Relaxed structures: SrCaZr2O6

In SrCaZr2O6, every Sr atom was replaced by Ba or Pb. Each began in the structure of SrCaZr2O6, and the atoms and the lattice relaxed within its symmetry.

SrCaZr2O6 (I-42m), unstable to distortion according to a learned potential, relaxed in r2SCAN (VASP):
{"group": "I-42m", "cell": {"a": 5.71, "c": 8.32}, "sites": [["Ca", "2a", 0, 0, 0], ["O", "4c", 0, 0.5, 0], ["O", "8i", 0.1822, 0.1822, 0.2375], ["Sr", "2b", 0, 0, 0.5], ["Zr", "4d", 0, 0.5, 0.25]]}

SrCaZr2O6 (I-42m), unstable to distortion according to a learned potential, relaxed in MS2 (VASP):
{"group": "I-42m", "cell": {"a": 5.703, "c": 8.314}, "sites": [["Ca", "2a", 0, 0, 0], ["O", "4c", 0, 0.5, 0], ["O", "8i", 0.1819, 0.1819, 0.2364], ["Sr", "2b", 0, 0, 0.5], ["Zr", "4d", 0, 0.5, 0.25]]}

SrCaZr2O6 (I-42m), unstable to distortion according to a learned potential, relaxed in LDA (SIESTA):
{"group": "I-42m", "cell": {"a": 5.62, "c": 8.242}, "sites": [["Ca", "2a", 0, 0, 0], ["O", "4c", 0, 0.5, 0], ["O", "8i", 0.1781, 0.1781, 0.236], ["Sr", "2b", 0, 0, 0.5], ["Zr", "4d", 0, 0.5, 0.25]]}

BaCaZr2O6 (I-42m), unstable to distortion according to a learned potential, relaxed in r2SCAN (VASP):
{"group": "I-42m", "cell": {"a": 5.773, "c": 8.393}, "sites": [["Ba", "2b", 0, 0, 0.5], ["Ca", "2a", 0, 0, 0], ["O", "4c", 0, 0.5, 0], ["O", "8i", 0.192, 0.192, 0.2283], ["Zr", "4d", 0, 0.5, 0.25]]}

BaCaZr2O6 (I-42m), unstable to distortion according to a learned potential, relaxed in MS2 (VASP):
{"group": "I-42m", "cell": {"a": 5.761, "c": 8.382}, "sites": [["Ba", "2b", 0, 0, 0.5], ["Ca", "2a", 0, 0, 0], ["O", "4c", 0, 0.5, 0], ["O", "8i", 0.1912, 0.1912, 0.2277], ["Zr", "4d", 0, 0.5, 0.25]]}

BaCaZr2O6 (I-42m), unstable to distortion according to a learned potential, relaxed in LDA (SIESTA):
{"group": "I-42m", "cell": {"a": 5.685, "c": 8.316}, "sites": [["Ba", "2b", 0, 0, 0.5], ["Ca", "2a", 0, 0, 0], ["O", "4c", 0, 0.5, 0], ["O", "8i", 0.1884, 0.1884, 0.2258], ["Zr", "4d", 0, 0.5, 0.25]]}

PbCaZr2O6 (I-42m), unstable to distortion according to a learned potential, relaxed in PBEsol (VASP):
{"group": "I-42m", "cell": {"a": 5.681, "c": 8.325}, "sites": [["Ca", "2a", 0, 0, 0], ["O", "4c", 0, 0.5, 0], ["O", "8i", 0.1811, 0.1811, 0.2328], ["Pb", "2b", 0, 0, 0.5], ["Zr", "4d", 0, 0.5, 0.25]]}

PbCaZr2O6 (I-42m), unstable to distortion according to a learned potential, relaxed in MS2 (VASP):
{"group": "I-42m", "cell": {"a": 5.694, "c": 8.334}, "sites": [["Ca", "2a", 0, 0, 0], ["O", "4c", 0, 0.5, 0], ["O", "8i", 0.1809, 0.1809, 0.2343], ["Pb", "2b", 0, 0, 0.5], ["Zr", "4d", 0, 0.5, 0.25]]}

PbCaZr2O6 (I-42m), unstable to distortion according to a learned potential, relaxed in LDA (SIESTA):
{"group": "I-42m", "cell": {"a": 5.628, "c": 8.291}, "sites": [["Ca", "2a", 0, 0, 0], ["O", "4c", 0, 0.5, 0], ["O", "8i", 0.1797, 0.1797, 0.2309], ["Pb", "2b", 0, 0, 0.5], ["Zr", "4d", 0, 0.5, 0.25]]}

BaCaZr2O6 (I-42m), held on the lattice of SrCaZr2O6, relaxed in r2SCAN (VASP):
{"group": "I-42m", "cell": {"a": 5.71, "c": 8.32}, "sites": [["Ba", "2b", 0, 0, 0.5], ["Ca", "2a", 0, 0, 0], ["O", "4c", 0, 0.5, 0], ["O", "8i", 0.1893, 0.1893, 0.2272], ["Zr", "4d", 0, 0.5, 0.25]]}

BaCaZr2O6 (I-42m), held on the lattice of SrCaZr2O6, relaxed in PBEsol (VASP):
{"group": "I-42m", "cell": {"a": 5.677, "c": 8.288}, "sites": [["Ba", "2b", 0, 0, 0.5], ["Ca", "2a", 0, 0, 0], ["O", "4c", 0, 0.5, 0], ["O", "8i", 0.1871, 0.1871, 0.2267], ["Zr", "4d", 0, 0.5, 0.25]]}

BaCaZr2O6 (I-42m), held on the lattice of SrCaZr2O6, relaxed in MS2 (VASP):
{"group": "I-42m", "cell": {"a": 5.702, "c": 8.314}, "sites": [["Ba", "2b", 0, 0, 0.5], ["Ca", "2a", 0, 0, 0], ["O", "4c", 0, 0.5, 0], ["O", "8i", 0.1885, 0.1885, 0.2265], ["Zr", "4d", 0, 0.5, 0.25]]}

BaCaZr2O6 (I-42m), held on the lattice of SrCaZr2O6, relaxed in LDA (SIESTA):
{"group": "I-42m", "cell": {"a": 5.62, "c": 8.242}, "sites": [["Ba", "2b", 0, 0, 0.5], ["Ca", "2a", 0, 0, 0], ["O", "4c", 0, 0.5, 0], ["O", "8i", 0.1857, 0.1857, 0.2249], ["Zr", "4d", 0, 0.5, 0.25]]}
